Relaxed structures: PdHfO3

Films of PdHfO3 with (11-20) faces were cut to different thicknesses. Each has the bulk's composition, and bare surfaces. The in-plane lattice was held at the bulk's, and all atoms relaxed.

The (11-20) surface of PdHfO3 (R-3), 5.5 Å film, relaxed in PBE (doubtful: the cells may differ in a second way, such as a distortion that only some of them made, so their differences needn't come from the stated change):
20
Lattice="8.0294 -0.0004 0 -0.521 5.8358 0 0 0 17.9148" pbc="T T F"
O 5.592 3.19 6.704
O 0.17 5.408 6.886
O 2.858 1.387 7.133
Pd 6.098 5.049 7.273
O 4.112 5.415 7.417
Pd 0.866 1.486 7.509
Hf 4.86 1.707 7.648
Hf 2.054 5.188 7.661
O 6.922 1.073 8.201
O 1.341 3.325 8.288
O 1.892 5.429 9.627
O 4.861 1.844 9.714
Hf 6.924 1.21 10.266
Hf 1.18 3.565 10.254
Pd 2.888 1.432 10.405
O 7.151 3.339 10.498
Pd 5.165 3.704 10.642
O 0.896 1.53 10.782
O 3.063 3.345 11.029
O 5.671 5.563 11.211

The (11-20) surface of PdHfO3 (R-3), 8.2 Å film, relaxed in PBE (doubtful: the cells may differ in a second way, such as a distortion that only some of them made, so their differences needn't come from the stated change):
30
Lattice="8.0294 -0.0004 0 -0.521 5.8358 0 0 0 20.6601" pbc="T T F"
O 5.456 3.528 6.605
O 0.005 5.765 6.86
O 2.708 1.718 7.119
Pd 5.934 5.398 7.203
O 3.934 5.703 7.318
Pd 0.717 1.847 7.515
Hf 4.74 1.999 7.49
Hf 1.879 5.487 7.61
O 6.741 1.405 8.197
O 1.25 3.678 8.334
O 4.59 2.173 9.568
O 1.717 5.816 9.594
O 6.879 3.848 9.975
Pd 2.63 1.788 10.342
Hf 6.669 1.768 10.321
Pd 4.878 4.048 10.318
Hf 0.839 4.067 10.339
O 0.63 1.988 10.685
O 5.791 0.02 11.066
O 2.918 3.663 11.092
O 6.259 2.158 12.326
O 0.768 4.431 12.463
Hf 5.63 0.348 13.051
Pd 6.791 3.989 13.145
Hf 2.769 3.837 13.17
O 3.574 0.132 13.342
Pd 1.574 0.438 13.457
O 4.801 4.118 13.541
O 7.504 0.071 13.8
O 2.053 2.307 14.055

The (11-20) surface of PdHfO3 (R-3), 11.0 Å film, relaxed in PBE (doubtful: the cells may differ in a second way, such as a distortion that only some of them made, so their differences needn't come from the stated change):
40
Lattice="8.0294 -0.0004 0 -0.521 5.8358 0 0 0 23.4054" pbc="T T F"
O 5.277 3.899 6.546
O 0.342 0.292 6.781
O 2.53 2.087 7.027
Pd 5.759 5.767 7.143
O 4.284 0.249 7.259
Pd 0.534 2.209 7.421
Hf 4.559 2.379 7.445
Hf 2.226 0.033 7.523
O 6.565 1.777 8.136
O 1.061 4.041 8.208
O 2.064 0.331 9.505
O 4.423 2.543 9.526
O 6.715 4.179 9.956
Hf 0.698 4.38 10.205
Hf 6.488 2.074 10.261
Pd 2.459 2.151 10.265
Pd 4.721 4.422 10.312
O 0.457 2.307 10.612
O 2.723 4.019 11.039
O 5.699 0.379 11.103
O 6.085 2.538 12.302
O 0.51 4.734 12.366
O 3.297 0.611 12.793
Pd 1.295 0.767 13.14
Hf 5.296 0.843 13.144
Pd 6.541 4.331 13.094
Hf 2.536 4.373 13.201
O 4.548 4.574 13.45
O 7.36 0.374 13.88
O 1.69 2.587 13.901
O 2.172 4.712 15.198
O 5.219 1.141 15.27
Hf 1.528 2.885 15.883
Hf 7.224 0.538 15.961
Pd 3.22 0.709 15.984
O 7.499 2.668 16.147
Pd 5.503 2.986 16.262
O 1.224 0.831 16.378
O 3.412 2.625 16.624
O 5.986 4.855 16.86
